Relaxed structures: C18H12F4

In C18H12F4, every F atom was replaced by Cl or Br. Each began in the structure of C18H12F4, and the atoms and the lattice relaxed within its symmetry.

C18H12F4 (P-1), relaxed in r2SCAN+D3(BJ):
{"group": "P-1", "cell": {"a": 6.708, "b": 7.269, "c": 7.344, "alpha": 83.88, "beta": 72.84, "gamma": 79.35}, "sites": [["C", "2i", 0.1031, 0.959, 0.9789], ["C", "2i", 0.1836, 0.7871, 0.8869], ["C", "2i", 0.1993, 0.6993, 0.3603], ["C", "2i", 0.3002, 0.5283, 0.2881], ["C", "2i", 0.3269, 0.8224, 0.3753], ["C", "2i", 0.3609, 0.3954, 0.746], ["C", "2i", 0.3898, 0.7077, 0.8467], ["C", "2i", 0.4547, 0.2213, 0.6758], ["C", "2i", 0.4803, 0.5276, 0.767], ["F", "2i", 0.1772, 0.4084, 0.2681], ["F", "2i", 0.2346, 0.9934, 0.4392], ["H", "2i", 0.0293, 0.7364, 0.4004], ["H", "2i", 0.0705, 0.7189, 0.8505], ["H", "2i", 0.1901, 0.4297, 0.7886], ["H", "2i", 0.2142, 0.0273, 0.0186], ["H", "2i", 0.3619, 0.1201, 0.661], ["H", "2i", 0.4987, 0.7835, 0.8798]]}

C18H12F4 (P-1), relaxed in r2SCAN+rVV10:
{"group": "P-1", "cell": {"a": 6.697, "b": 7.24, "c": 7.285, "alpha": 83.61, "beta": 72.9, "gamma": 79.45}, "sites": [["C", "2i", 0.1033, 0.959, 0.979], ["C", "2i", 0.1839, 0.7871, 0.8863], ["C", "2i", 0.1979, 0.6994, 0.3606], ["C", "2i", 0.2991, 0.5281, 0.2882], ["C", "2i", 0.3258, 0.8233, 0.3758], ["C", "2i", 0.3616, 0.3945, 0.7456], ["C", "2i", 0.3904, 0.7079, 0.8466], ["C", "2i", 0.4555, 0.22, 0.6754], ["C", "2i", 0.4812, 0.5274, 0.7667], ["F", "2i", 0.1763, 0.4075, 0.2675], ["F", "2i", 0.2332, 0.9948, 0.4393], ["H", "2i", 0.0276, 0.7362, 0.4005], ["H", "2i", 0.0705, 0.7188, 0.8492], ["H", "2i", 0.1905, 0.4284, 0.7883], ["H", "2i", 0.2146, 0.0274, 0.0196], ["H", "2i", 0.3628, 0.118, 0.6603], ["H", "2i", 0.4995, 0.7839, 0.8805]]}

C18H12F4 (P-1), relaxed in HSE06+D3(BJ):
{"group": "P-1", "cell": {"a": 6.73, "b": 7.323, "c": 7.505, "alpha": 84.9, "beta": 72.75, "gamma": 79.42}, "sites": [["C", "2i", 0.1022, 0.9592, 0.9793], ["C", "2i", 0.183, 0.7867, 0.8887], ["C", "2i", 0.2039, 0.6972, 0.3601], ["C", "2i", 0.3032, 0.527, 0.2874], ["C", "2i", 0.3308, 0.8192, 0.3754], ["C", "2i", 0.3593, 0.398, 0.7475], ["C", "2i", 0.3875, 0.7078, 0.8489], ["C", "2i", 0.4518, 0.2254, 0.6765], ["C", "2i", 0.4785, 0.5284, 0.7684], ["F", "2i", 0.1808, 0.4089, 0.2689], ["F", "2i", 0.2398, 0.9875, 0.4408], ["H", "2i", 0.0343, 0.7342, 0.4015], ["H", "2i", 0.0703, 0.7187, 0.853], ["H", "2i", 0.1891, 0.4326, 0.7905], ["H", "2i", 0.2131, 0.0274, 0.0179], ["H", "2i", 0.3586, 0.1254, 0.6617], ["H", "2i", 0.496, 0.7827, 0.8823]]}

C18H12Cl4 (P-1), relaxed in r2SCAN+rVV10:
{"group": "P-1", "cell": {"a": 7.214, "b": 7.289, "c": 8.346, "alpha": 77.06, "beta": 84.07, "gamma": 66.77}, "sites": [["C", "2i", 0.0239, 0.9046, 0.0466], ["C", "2i", 0.1052, 0.8415, 0.2073], ["C", "2i", 0.1526, 0.6479, 0.293], ["C", "2i", 0.2244, 0.5659, 0.459], ["C", "2i", 0.233, 0.688, 0.5647], ["C", "2i", 0.2812, 0.3569, 0.5279], ["C", "2i", 0.2883, 0.6105, 0.7272], ["C", "2i", 0.3361, 0.2745, 0.6907], ["C", "2i", 0.3367, 0.4037, 0.7896], ["Cl", "2i", 0.2823, 0.1901, 0.408], ["Cl", "2i", 0.3905, 0.3058, 0.996], ["H", "2i", 0.0024, 0.2089, 0.0031], ["H", "2i", 0.1273, 0.9558, 0.2589], ["H", "2i", 0.1308, 0.5421, 0.2311], ["H", "2i", 0.1913, 0.8499, 0.5182], ["H", "2i", 0.2916, 0.7086, 0.8059], ["H", "2i", 0.3734, 0.114, 0.7401]]}

C18H12Br4 (P-1), relaxed in rVV10:
{"group": "P-1", "cell": {"a": 7.031, "b": 7.461, "c": 8.883, "alpha": 94.75, "beta": 98.59, "gamma": 111.13}, "sites": [["Br", "2i", 0.2822, 0.8072, 0.3264], ["Br", "2i", 0.3686, 0.6889, 0.9498], ["C", "2i", 0.0405, 0.0952, 0.0335], ["C", "2i", 0.086, 0.158, 0.1958], ["C", "2i", 0.1705, 0.3495, 0.2583], ["C", "2i", 0.223, 0.4279, 0.4206], ["C", "2i", 0.2294, 0.3114, 0.538], ["C", "2i", 0.2725, 0.627, 0.4719], ["C", "2i", 0.2753, 0.3856, 0.6938], ["C", "2i", 0.3147, 0.7048, 0.6267], ["C", "2i", 0.3149, 0.5821, 0.7369], ["H", "2i", 0.0488, 0.0447, 0.2697], ["H", "2i", 0.0727, 0.2088, 0.9596], ["H", "2i", 0.1983, 0.4552, 0.1782], ["H", "2i", 0.2008, 0.1584, 0.505], ["H", "2i", 0.2819, 0.2926, 0.7809], ["H", "2i", 0.3473, 0.8578, 0.6609]]}

C18H12Br4 (P-1), relaxed in r2SCAN+rVV10:
{"group": "P-1", "cell": {"a": 7.009, "b": 7.479, "c": 8.924, "alpha": 94.26, "beta": 99.61, "gamma": 111.72}, "sites": [["Br", "2i", 0.2806, 0.8001, 0.3226], ["Br", "2i", 0.3632, 0.6823, 0.9391], ["C", "2i", 0.0432, 0.0948, 0.0333], ["C", "2i", 0.0867, 0.157, 0.1943], ["C", "2i", 0.1744, 0.3477, 0.2558], ["C", "2i", 0.2241, 0.4255, 0.4167], ["C", "2i", 0.231, 0.3102, 0.5337], ["C", "2i", 0.2706, 0.6227, 0.4668], ["C", "2i", 0.2749, 0.3835, 0.6879], ["C", "2i", 0.3102, 0.6995, 0.62], ["C", "2i", 0.3113, 0.5779, 0.7297], ["H", "2i", 0.0447, 0.0444, 0.2674], ["H", "2i", 0.0811, 0.2083, 0.9606], ["H", "2i", 0.2056, 0.1591, 0.5015], ["H", "2i", 0.2065, 0.4529, 0.1764], ["H", "2i", 0.2829, 0.2917, 0.775], ["H", "2i", 0.3404, 0.851, 0.6533]]}

C18H12Br4 (P-1), relaxed in HSE06+D3(BJ):
{"group": "P-1", "cell": {"a": 7.141, "b": 7.475, "c": 8.907, "alpha": 94.38, "beta": 99.13, "gamma": 112.0}, "sites": [["Br", "2i", 0.2788, 0.7985, 0.3237], ["Br", "2i", 0.366, 0.6824, 0.9387], ["C", "2i", 0.0414, 0.0944, 0.0329], ["C", "2i", 0.0865, 0.157, 0.1946], ["C", "2i", 0.1714, 0.3469, 0.2559], ["C", "2i", 0.223, 0.4252, 0.4172], ["C", "2i", 0.2302, 0.3101, 0.5333], ["C", "2i", 0.27, 0.6224, 0.467], ["C", "2i", 0.275, 0.3835, 0.6874], ["C", "2i", 0.3116, 0.6992, 0.6204], ["C", "2i", 0.3126, 0.5781, 0.7301], ["H", "2i", 0.0481, 0.0441, 0.2677], ["H", "2i", 0.0762, 0.208, 0.9602], ["H", "2i", 0.2011, 0.4525, 0.1767], ["H", "2i", 0.2036, 0.1586, 0.5009], ["H", "2i", 0.2821, 0.2911, 0.774], ["H", "2i", 0.3434, 0.8512, 0.6539]]}
